Relaxed structures: Sr2GeS4

In Sr2GeS4, every Sr atom was replaced by Ca or Pb. Each began in the structure of Sr2GeS4, and the atoms and the lattice relaxed within its symmetry.

Sr2GeS4 (P21/m), relaxed in HSE06 (VASP):
{"group": "P2_1/m", "cell": {"a": 6.75, "b": 6.727, "c": 8.252, "beta": 108.0}, "sites": [["Ge", "2e", 0.2298, 0.25, 0.8013], ["S", "2e", 0.4034, 0.25, 0.0746], ["S", "2e", 0.4217, 0.25, 0.6283], ["S", "4f", 0.0106, 0.5019, 0.7413], ["Sr", "2e", 0.2213, 0.75, 0.0529], ["Sr", "2e", 0.2636, 0.75, 0.5661]]}

Ca2GeS4 (P21/m), unstable to distortion according to a learned potential, relaxed in PBEsol (Quantum ESPRESSO):
{"group": "P2_1/m", "cell": {"a": 6.482, "b": 6.556, "c": 7.634, "beta": 107.44}, "sites": [["Ca", "2e", 0.2245, 0.75, 0.0571], ["Ca", "2e", 0.2418, 0.75, 0.5593], ["Ge", "2e", 0.2408, 0.25, 0.8079], ["S", "2e", 0.4297, 0.25, 0.099], ["S", "2e", 0.4314, 0.25, 0.6139], ["S", "4f", 0.0053, 0.5052, 0.7465]]}

Ca2GeS4 (P21/m), unstable to distortion according to a learned potential, relaxed in r2SCAN (VASP):
{"group": "P2_1/m", "cell": {"a": 6.551, "b": 6.674, "c": 7.727, "beta": 107.42}, "sites": [["Ca", "2e", 0.2217, 0.75, 0.0553], ["Ca", "2e", 0.2451, 0.75, 0.5606], ["Ge", "2e", 0.2417, 0.25, 0.8075], ["S", "2e", 0.4279, 0.25, 0.0944], ["S", "2e", 0.4336, 0.25, 0.6189], ["S", "4f", 0.0104, 0.5014, 0.7468]]}

Pb2GeS4 (P21/m), unstable to distortion according to a learned potential, relaxed in HSE06 (VASP):
{"group": "P2_1/m", "cell": {"a": 6.805, "b": 6.628, "c": 8.415, "beta": 107.91}, "sites": [["Ge", "2e", 0.2188, 0.25, 0.7913], ["Pb", "2e", 0.2321, 0.75, 0.5576], ["Pb", "2e", 0.2585, 0.75, 0.0582], ["S", "2e", 0.3926, 0.25, 0.0596], ["S", "2e", 0.4296, 0.25, 0.6392], ["S", "4f", 0.0014, 0.5053, 0.7253]]}

Pb2GeS4 (P21/m), unstable to distortion according to a learned potential, relaxed in PBEsol (Quantum ESPRESSO):
{"group": "P2_1/m", "cell": {"a": 6.668, "b": 6.517, "c": 8.137, "beta": 108.0}, "sites": [["Ge", "2e", 0.2198, 0.25, 0.7959], ["Pb", "2e", 0.244, 0.75, 0.5626], ["Pb", "2e", 0.246, 0.75, 0.0589], ["S", "2e", 0.3996, 0.25, 0.0745], ["S", "2e", 0.4222, 0.25, 0.6264], ["S", "4f", 0.0053, 0.0098, 0.2694]]}

Pb2GeS4 (P21/m), unstable to distortion according to a learned potential, relaxed in r2SCAN (VASP):
{"group": "P2_1/m", "cell": {"a": 6.756, "b": 6.646, "c": 8.334, "beta": 108.03}, "sites": [["Ge", "2e", 0.2193, 0.25, 0.793], ["Pb", "2e", 0.2383, 0.75, 0.5613], ["Pb", "2e", 0.2509, 0.75, 0.0577], ["S", "2e", 0.3952, 0.25, 0.0647], ["S", "2e", 0.427, 0.25, 0.6349], ["S", "4f", 0.0008, 0.0053, 0.2727]]}

Ca2GeS4 (P21/m), held on the lattice of Sr2GeS4, relaxed in HSE06 (VASP):
{"group": "P2_1/m", "cell": {"a": 6.75, "b": 6.727, "c": 8.252, "beta": 108.0}, "sites": [["Ca", "2e", 0.2227, 0.75, 0.047], ["Ca", "2e", 0.2381, 0.75, 0.557], ["Ge", "2e", 0.2494, 0.25, 0.8067], ["S", "2e", 0.4249, 0.25, 0.0786], ["S", "2e", 0.449, 0.25, 0.6392], ["S", "4f", 0.0236, 0.0002, 0.7444]]}

Ca2GeS4 (P21/m), held on the lattice of Sr2GeS4, relaxed in PBEsol (Quantum ESPRESSO):
{"group": "P2_1/m", "cell": {"a": 6.658, "b": 6.608, "c": 8.152, "beta": 108.18}, "sites": [["Ca", "2e", 0.2219, 0.75, 0.0502], ["Ca", "2e", 0.241, 0.75, 0.5594], ["Ge", "2e", 0.2464, 0.25, 0.8069], ["S", "2e", 0.428, 0.25, 0.084], ["S", "2e", 0.445, 0.25, 0.6333], ["S", "4f", 0.0156, 0.5044, 0.7441]]}

Ca2GeS4 (P21/m), held on the lattice of Sr2GeS4, relaxed in r2SCAN (VASP):
{"group": "P2_1/m", "cell": {"a": 6.737, "b": 6.724, "c": 8.253, "beta": 108.1}, "sites": [["Ca", "2e", 0.2211, 0.75, 0.0483], ["Ca", "2e", 0.2421, 0.75, 0.5593], ["Ge", "2e", 0.2472, 0.25, 0.8068], ["S", "2e", 0.425, 0.25, 0.0798], ["S", "2e", 0.446, 0.25, 0.6373], ["S", "4f", 0.0207, 0.5007, 0.7447]]}
